Monoclinic XeC2O4F2 from first principles

This crystal was modelled from XeN2O4F2 (P-1) by replacing N by C.

Method
Structure relaxed by rVV10 in our DFT code. Also run on that structure: the hybrid HSE06+D3(BJ) (VASP). Relaxed separately: r2SCAN+D3(BJ) (our DFT code).

Computing times, on virtual CPUs of a shared AMD EPYC server
Method | k-points | One run
rVV10 (our DFT code) | 6×5×4 | 38 s on 1 CPU
r2SCAN+D3(BJ) (our DFT code) | 6×5×4 | 43 s on 1 CPU
SCAN+rVV10 (VASP) | 6×5×4 | not given
r2SCANh (VASP) | 3×3×2 | not given
HSE06+D3(BJ) (VASP) | 4×3×3 | not given
HSE06+BSE (VASP) | 6×5×4 | not given
One run is the wall time to compute the 9-atom cell from scratch, at fixed geometry with those k-points, plus any analysis of its bands, orbitals and charges, which differs between methods. Semilocal runs correct the energies, forces and stresses of HSE06+D3(BJ) (VASP) for a coarse k-mesh, and a single run's time leaves them out. The time of a method with +BSE in its name includes its semilocal bands and screening, but not the run whose gap it borrows.

An atom moved by 0.8 Å as the cell relaxed, so its bonds may not be those that it was built with. The cell's proportions changed by 45% as it relaxed. Spin-orbit coupling is left out of the properties listed below, though the crystal holds Xe. The formation energy's elemental references include diamond-cubic C. The HSE06+D3(BJ) k-mesh is coarse, which can put its gap about 0.05 eV off.

Structure
The crystal is monoclinic (C2/m). Its primitive cell in extended XYZ format, in Å:
9
Lattice="4.8057 -0.3054 -0.0102 0.4722 5.8681 0.5617 0.0466 2.0903 5.5319" pbc="T T T"
C 2.565 2.341 1.904
C 2.759 5.312 4.179
O 3.555 1.908 2.361
O 1.77 5.745 3.722
O 1.574 2.75 1.429
O 3.75 4.903 4.654
F 3.604 4.906 1.552
F 1.72 2.747 4.532
Xe 0 0 0

Properties
Property | Method and value
Band gap (eV) | rVV10 gives 3.10, HSE06+D3(BJ) gives 4.86, r2SCAN+D3(BJ) gives 4.05
Formation energy (eV/atom) | rVV10 gives −1.179, r2SCAN+D3(BJ) gives −1.126
Volume per atom (Å³) | rVV10 gives 16.79, r2SCAN+D3(BJ) gives 17.18
Mean static permittivity | r2SCAN+D3(BJ) gives 2.7

In rVV10 the gap is indirect; the valence edge is mainly Xe p and F p; the conduction edge is mainly Xe p and F p. The hybrid HSE06+D3(BJ) in our DFT code has no result, as its relaxation didn't settle in 14 steps. The machine-learned potential SevenNet-0+D3(BJ) has no result, as it relaxes the parent to another structure. Excitons were added by the Bethe-Salpeter equation (HSE06+BSE, in VASP), on r2SCAN bands moved rigidly to the gap of HSE06+D3(BJ). In tests, such excitons' binding energies lay 10 to 90% above those of published calculations. The ions are held still. In a polar crystal their screening weakens the real binding, at times severalfold if it is well under 1 eV. In HSE06+BSE, the lowest direct exciton's binding energy is 4.26 eV. The binding energy counts from the smallest direct gap, and that exciton is dark or weak.

Stability
At 0 K, rVV10 finds no imaginary vibration at the zone centre.